Relaxed structures: BeZn3S3Se

Films of BeZn3S3Se with (11-20) faces were cut to different thicknesses. Each has the bulk's composition, and bare surfaces. Indices refer to the conventional cell of the ordered crystal (P3m1). The in-plane lattice was held at the bulk's, and all atoms relaxed.

The (11-20) surface of BeZn3S3Se (P3m1), 3.7 Å film, relaxed in PBEsol (GPAW):
16
Lattice="12.3678 0 0 0 6.477 0 0 0 14.8707" pbc="T T F"
Se 1.005 3.232 6.169
S 7.077 3.327 6.325
S 10.194 5.452 6.334
S 3.844 5.248 6.737
Be 2.942 3.471 7.089
Zn 9.177 3.595 7.098
Zn 12.294 5.129 7.091
Zn 6.03 5.091 7.233
Zn 6.03 1.853 7.637
Be 2.942 0.232 7.782
Zn 9.177 0.356 7.772
Zn 12.294 1.89 7.779
S 3.844 2.01 8.134
S 7.077 0.088 8.545
S 10.194 2.214 8.537
Se 1.005 6.47 8.702

The (11-20) surface of BeZn3S3Se (P3m1), 5.6 Å film, relaxed in PBEsol (GPAW):
24
Lattice="12.3678 0 0 0 6.477 0 0 0 16.7413" pbc="T T F"
Se 1.03 3.1 6.231
S 10.088 5.53 6.341
S 6.957 3.126 6.357
S 3.783 5.4 6.608
Zn 12.245 5.078 6.749
Zn 9.092 3.59 6.845
Zn 5.976 5.059 6.903
Be 2.994 3.56 7.004
Se 0.954 0.011 8.371
S 7.039 0.008 8.371
S 3.823 2.171 8.371
Zn 6.221 2.209 8.371
S 10.156 2.221 8.371
Zn 0.156 2.304 8.371
Be 3.21 6.409 8.371
Zn 9.431 6.458 8.371
Be 2.994 3.56 9.738
Zn 5.976 5.059 9.838
Zn 9.092 3.59 9.897
Zn 12.245 5.078 9.992
S 3.783 5.4 10.133
S 6.957 3.126 10.384
S 10.088 5.53 10.4
Se 1.03 3.1 10.51

The (11-20) surface of BeZn3S3Se (P3m1), 7.5 Å film, relaxed in PBEsol (GPAW):
32
Lattice="12.3678 0 0 0 6.477 0 0 0 18.612" pbc="T T F"
Se 1.051 3.126 6.135
S 6.93 3.169 6.304
S 10.098 5.49 6.32
S 3.769 5.37 6.741
Zn 12.246 5.047 6.811
Zn 9.046 3.597 6.891
Zn 5.956 5.04 7.039
Be 2.942 3.542 7.105
Zn 0.072 2.245 8.149
Zn 6.183 2.189 8.242
Zn 9.379 0.002 8.262
Se 0.94 0.007 8.401
S 7.019 0.018 8.423
S 3.816 2.149 8.394
S 10.115 2.211 8.356
Be 3.195 6.456 8.416
Se 0.94 3.246 10.211
Be 3.195 3.218 10.196
S 7.019 3.256 10.189
S 3.816 5.388 10.218
S 10.115 5.45 10.256
Zn 9.379 3.24 10.35
Zn 6.183 5.427 10.37
Zn 0.072 5.484 10.463
Be 2.942 0.304 11.507
Zn 5.956 1.801 11.573
Zn 9.046 0.358 11.721
Zn 12.246 1.809 11.801
S 3.769 2.131 11.871
S 10.098 2.251 12.292
S 6.93 6.408 12.308
Se 1.051 6.364 12.477

The (11-20) surface of BeZn3S3Se (P3m1), 9.4 Å film, relaxed in PBEsol (GPAW):
40
Lattice="12.3678 0 0 0 6.477 0 0 0 20.4827" pbc="T T F"
Se 1.063 3.103 6.158
S 6.906 3.14 6.333
S 10.08 5.484 6.305
Zn 12.235 5.035 6.74
S 3.755 5.366 6.775
Zn 9.028 3.592 6.867
Zn 5.941 5.028 7.01
Be 2.932 3.542 7.162
Zn 0.072 2.251 8.186
Se 0.942 0.015 8.295
Zn 6.16 2.193 8.302
S 10.111 2.2 8.322
Zn 9.364 6.473 8.26
S 7.014 0.03 8.355
S 3.803 2.148 8.478
Be 3.187 6.449 8.463
Se 0.954 3.233 10.241
S 6.972 3.24 10.241
Zn 9.314 3.246 10.241
Be 3.211 3.252 10.241
Zn 0.005 5.449 10.241
S 3.819 5.413 10.241
Zn 6.181 5.438 10.241
S 10.068 5.444 10.241
S 3.803 2.148 12.004
Be 3.187 6.449 12.02
S 7.014 0.03 12.127
Se 0.942 0.015 12.187
Zn 6.16 2.193 12.181
S 10.111 2.2 12.161
Zn 9.364 6.473 12.223
Zn 0.072 2.251 12.296
Be 2.932 3.542 13.32
Zn 5.941 5.028 13.473
Zn 9.028 3.592 13.615
Zn 12.235 5.035 13.743
S 3.755 5.366 13.707
S 6.906 3.14 14.15
S 10.08 5.484 14.178
Se 1.063 3.103 14.325
